Relaxed structures: CaAg2Se4

In CaAg2Se4, a fraction x of the Ca atoms was replaced by Mg. Every composition used one cell of 14 atoms with 2 of these sites, and the atoms and the lattice relaxed.

CaAg2Se4 (I41/a), relaxed in TM (VASP):
{"group": "I4_1/a", "origin": 2, "cell": {"a": 7.281, "c": 12.541}, "sites": [["Ag", "8d", 0, 0, 0.5], ["Ca", "4a", 0, 0.25, 0.125], ["Se", "16f", 0.1475, 0.0532, 0.321]]}

CaAg2Se4 (I41/a), relaxed in r2SCAN+SOC (our DFT code):
{"group": "I4_1/a", "origin": 2, "cell": {"a": 7.477, "c": 12.337}, "sites": [["Ag", "8d", 0, 0, 0.5], ["Ca", "4a", 0, 0.25, 0.125], ["Se", "16f", 0.1568, 0.0496, 0.3204]]}

CaAg2Se4 (I41/a), relaxed in LDA (CP2K):
{"group": "I4_1/a", "origin": 2, "cell": {"a": 7.246, "c": 12.307}, "sites": [["Ag", "8d", 0, 0, 0.5], ["Ca", "4a", 0, 0.25, 0.125], ["Se", "16f", 0.1515, 0.0551, 0.3202]]}

CaMgAg4Se8 (I-4), unstable to distortion according to a learned potential, relaxed in PBEsol (our DFT code):
{"group": "I-4", "cell": {"a": 7.189, "c": 12.257}, "sites": [["Ag", "8g", 0.0039, 0.7569, 0.1265], ["Ca", "2b", 0, 0, 0.5], ["Mg", "2d", 0, 0.5, 0.75], ["Se", "8g", 0.1428, 0.3113, 0.9445], ["Se", "8g", 0.1734, 0.8107, 0.3033]]}

CaMgAg4Se8 (I-4), unstable to distortion according to a learned potential, relaxed in TM (VASP):
{"group": "I-4", "cell": {"a": 7.102, "c": 12.565}, "sites": [["Ag", "8g", 0.0019, 0.7579, 0.1267], ["Ca", "2b", 0, 0, 0.5], ["Mg", "2d", 0, 0.5, 0.75], ["Se", "8g", 0.1365, 0.3109, 0.9456], ["Se", "8g", 0.1687, 0.8145, 0.3011]]}

CaMgAg4Se8 (I-4), unstable to distortion according to a learned potential, relaxed in r2SCAN+SOC (our DFT code):
{"group": "I-4", "cell": {"a": 7.265, "c": 12.44}, "sites": [["Ag", "8g", 0.0029, 0.7568, 0.1265], ["Ca", "2b", 0, 0, 0.5], ["Mg", "2d", 0, 0.5, 0.75], ["Se", "8g", 0.1446, 0.3081, 0.9457], ["Se", "8g", 0.1743, 0.8095, 0.3016]]}

CaMgAg4Se8 (I-4), unstable to distortion according to a learned potential, relaxed in HSE06 (our DFT code):
{"group": "I-4", "cell": {"a": 7.404, "c": 12.082}, "sites": [["Ag", "8g", 0.0036, 0.7567, 0.1267], ["Ca", "2b", 0, 0, 0.5], ["Mg", "2d", 0, 0.5, 0.75], ["Se", "8g", 0.1526, 0.3067, 0.9441], ["Se", "8g", 0.1828, 0.8063, 0.3031]]}

CaMgAg4Se8 (I-4), unstable to distortion according to a learned potential, relaxed in LDA (CP2K):
{"group": "I-4", "cell": {"a": 7.047, "c": 12.463}, "sites": [["Ag", "8g", 0.0021, 0.7598, 0.1271], ["Ca", "2b", 0, 0, 0.5], ["Mg", "2d", 0, 0.5, 0.75], ["Se", "8g", 0.1384, 0.3124, 0.9468], ["Se", "8g", 0.1666, 0.8151, 0.3027]]}

MgAg2Se4 (I41/a), relaxed in PBEsol (our DFT code) (doubtful: two programs disagree under PBEsol):
{"group": "I4_1/a", "origin": 2, "cell": {"a": 7.019, "c": 12.327}, "sites": [["Ag", "8d", 0, 0, 0.5], ["Mg", "4a", 0, 0.25, 0.125], ["Se", "16f", 0.1625, 0.0691, 0.3222]]}

MgAg2Se4 (I41/a), relaxed in TM (VASP):
{"group": "I4_1/a", "origin": 2, "cell": {"a": 6.964, "c": 12.549}, "sites": [["Ag", "8d", 0, 0, 0.5], ["Mg", "4a", 0, 0.25, 0.125], ["Se", "16f", 0.1614, 0.0703, 0.3238]]}

MgAg2Se4 (I41/a), relaxed in r2SCAN+SOC (our DFT code):
{"group": "I4_1/a", "origin": 2, "cell": {"a": 7.084, "c": 12.544}, "sites": [["Ag", "8d", 0, 0, 0.5], ["Mg", "4a", 0, 0.25, 0.125], ["Se", "16f", 0.1668, 0.0668, 0.3247]]}

MgAg2Se4 (I41/a), relaxed in HSE06 (our DFT code):
{"group": "I4_1/a", "origin": 2, "cell": {"a": 7.192, "c": 12.198}, "sites": [["Ag", "8d", 0, 0, 0.5], ["Mg", "4a", 0, 0.25, 0.125], ["Se", "16f", 0.173, 0.0653, 0.3229]]}

MgAg2Se4 (I41/a), relaxed in LDA (CP2K):
{"group": "I4_1/a", "origin": 2, "cell": {"a": 6.899, "c": 12.565}, "sites": [["Ag", "8d", 0, 0, 0.5], ["Mg", "4a", 0, 0.25, 0.125], ["Se", "16f", 0.158, 0.0706, 0.3242]]}
